Tetragonal Al6VCrMn8 from first principles

This crystal was built from Ti3VMn4 (P4/mmm) by replacing 50% of the V by Cr in an ordered pattern, then replacing Ti by Al.

The DFT code relaxed the cell in PBEsol, with the DFT code's soft PAW datasets, plane waves to 420 eV, Gaussian smearing of 0.1 eV. A copy was also relaxed with the machine-learned potential PET-OMat-S.

Computing times, on virtual CPUs of a shared AMD EPYC server
Method | k-points | One run
PBEsol | 7×7×7 | 82 s on 2 CPUs
r2SCAN | 7×7×7 | 1.7 min on 2 CPUs
PET-OMat-S | n/a | under 1 s on 1 CPU
PBEsol+DMFT (w2dynamics) | 10×10×10 | not given
One run is the wall time to compute the 16-atom cell from scratch, at fixed geometry with those k-points, plus any analysis of its bands, orbitals and charges, which differs between methods. DMFT's k-points and times are for primitive cells, which can have fewer atoms, and one run covers its bands and all the iterations of its loop.

The formation energy's elemental references include antiferromagnetic fcc Mn. Bulk Al6VCrMn8 was computed with parallel spins. At its relaxed geometry under PBEsol, one antiparallel start ends within 15 meV per magnetic atom, so the true order is left open.

The crystal is tetragonal (I4/mmm). Its primitive cell in extended XYZ format, in Å:
16
Lattice="-2.8386 2.8386 0 -2.8386 -2.8386 0 2.8386 0 11.9301" pbc="T T T"
Al -2.839 0 11.93
Al -2.839 0 0
Al 0 0 3.125
Al -2.839 0 3.123
Al 0 0 8.805
Al -2.839 0 8.807
Cr 0 0 5.965
V -2.839 0 5.965
Mn -1.419 -1.419 1.561
Mn -1.419 1.419 1.561
Mn -1.419 -1.419 10.369
Mn -1.419 1.419 10.369
Mn -1.419 -1.419 4.625
Mn -1.419 1.419 4.625
Mn -1.419 -1.419 7.305
Mn -1.419 1.419 7.305

At 0 K, PBEsol finds no imaginary vibration at the zone centre.

Property | Method and value
Formation energy (eV/atom) | PET-OMat-S gives −0.261
Volume per atom (Å³) | PET-OMat-S gives 12.42
Bulk modulus (GPa) | PET-OMat-S gives 138

Dynamical mean-field theory (PBEsol+DMFT in w2dynamics; U = 4.5 eV and J = 0.7 eV on Cr d; U = 6 eV and J = 0.76 eV on Mn d; U = 4.9 eV and J = 0.64 eV on V d) describes the paramagnet at 600 K. Such results depend on U and J. The paramagnet is a bad metal, in which d electrons of Mn scatter too strongly to form quasiparticles, so it has no mass enhancement. It has unscreened d moments of up to 2.1 μB.